Computed properties of Cd2PF (R3m)

Cd2PF was modelled from Zn2PF (R3m; itself made from ZnS by substitution) by replacing Zn by Cd.

Method
Structure relaxed by PBEsol in the program VASP. Relaxed separately: the machine-learned potential SevenNet-l3i5.

Computing times, on virtual CPUs of a shared server
Method | k-points | One run
PBEsol (VASP) | 12×12×12 | 2.8 min on 2 CPUs
SevenNet-l3i5 | n/a | under 1 s on 1 CPU
One run is the wall time to compute the 4-atom cell from scratch, at fixed geometry with those k-points, plus any analysis of its bands, orbitals and charges, which differs between methods.

The cell's proportions changed by 29% as it relaxed. A machine-learned potential finds that this structure, once disturbed, distorts and gains at least 129 meV per atom. The density of states is a broadened average over interpolated bands, and can be 20% or more from the value at the Fermi level itself. The orbitals' densities at the program's own Fermi level add up to more than the PBEsol density of states. Two such values in three are over 10% too low, and some by half. The formation energy's elemental references include orthorhombic P.

Structure
Trigonal, R3m (No. 160, hexagonal axes), with a = 4.335 Å, c = 13.497 Å
F 3a (0, 0, 0.6537)
P 3a (0, 0, 0.1557)
Cd 3a (0, 0, 0.9644), 3a (0, 0, 0.4763)

Stability
At 0 K, SevenNet-l3i5 finds it unstable against strain.

Properties
Method | Formation energy (eV/atom) | Volume per atom (Å³) | Density of states at E_F (states/eV per atom)
PBEsol | −0.652 | 18.30 | 0.02
SevenNet-l3i5 | −0.707 | 20.22 | n/a

It has no band gap in PBEsol.